Computed properties of Sc2TiGa (P4/mmm)

This crystal was modelled from Sc2HfGa (P4/mmm) by replacing Hf by Ti.

The geometry is from r2SCAN (500 eV cutoff) under symmetry constraints. Values from the hybrid HSE06 follow a separate relaxation.

Computing times, on virtual CPUs of a shared AMD EPYC server
Method | k-points | One run
r2SCAN | 12×12×5 | 24 s on 1 CPU
r2SCAN+SOC | 12×12×5 | 66 s on 1 CPU
HSEsol | 10×10×4 | 50 s on 2 CPUs
HSE06 | 10×10×4 | 77 s on 2 CPUs
PBEsol+DMFT (w2dynamics) | 16×16×8 | not given
One run is the wall time to compute the 4-atom cell from scratch, at fixed geometry with those k-points, plus any analysis of its bands, orbitals and charges, which differs between methods. DMFT's k-points and times are for primitive cells, which can have fewer atoms, and one run covers its bands and all the iterations of its loop.

A machine-learned potential finds that this structure, once disturbed, distorts and gains at least 28 meV per atom. The plasma energy is the unscreened one, from the bands' slopes on the Fermi surface, which was sampled on a fine grid of its own, and not on the k-mesh. It is not the plasmon's energy, which is shifted by transitions between bands. Among metals that have been measured, Drude fits to optical data mostly come within 10% of such values for simple and noble metals. They are up to about 40% lower for transition metals and their compounds, and lower still for strongly correlated ones. The mean over directions is a root mean square, and can be far from the value in any one direction: here the values in the basal plane and along c differ by a factor of up to 1.7. The product ρλ of resistivity and mean free path follows from the Fermi surface alone, which was sampled on a fine grid of its own, and not on the k-mesh. It assumes one mean free path λ for all electrons, and gives neither ρ nor λ by itself. The smaller it is, the less resistivity a thin film's or wire's surfaces add. As a guide to real films it is rough: among metals that have been measured, fits to resistivity against thickness match it for some, and are larger for most, at times tenfold. The mean over directions is a harmonic one, and can be far from the value in any one direction: here the values in the basal plane and along c differ by a factor of up to 2.6. HSE06 tends to make a metal's bands too wide and its moments too large, so a GGA is often nearer to measurement.

Formation energy (eV/atom): r2SCAN gives −0.291, HSE06 gives −0.282
Volume per atom (Å³): r2SCAN gives 19.75, HSE06 gives 19.83
Drude plasma energy (mean over directions), in eV: r2SCAN gives 3.81
Resistivity times mean free path, ρλ (mean over directions), in 10⁻¹⁶ Ω m²: r2SCAN gives 12.0

It has no band gap in r2SCAN, and the states at the Fermi level are mainly Sc d and Ti d. It has none in HSEsol or HSE06 either. Dynamical mean-field theory (PBEsol+DMFT in w2dynamics; U = 3.7 eV and J = 0.57 eV on Ti d) describes the paramagnet at 600 K. Such results depend on U and J. The paramagnet is a Fermi liquid. It has a mass enhancement of 1.1 and no large unscreened d moment.

At 0 K, PBEsol in a DFT program finds no imaginary vibration at the zone centre, though the machine-learned potential SevenNet-l3i5 finds it unstable, with imaginary vibration in a supercell of 64 atoms (down to 59i cm⁻¹).

The crystal is tetragonal (P4/mmm). Its primitive cell in fractional coordinates:
a, b, c = 3.2, 3.2, 7.712 Å; α, β, γ = 90°, 90°, 90°
Sc 0 0 0.2645
Sc 0 0 0.7355
Ga 0.5 0.5 0.5
Ti 0.5 0.5 0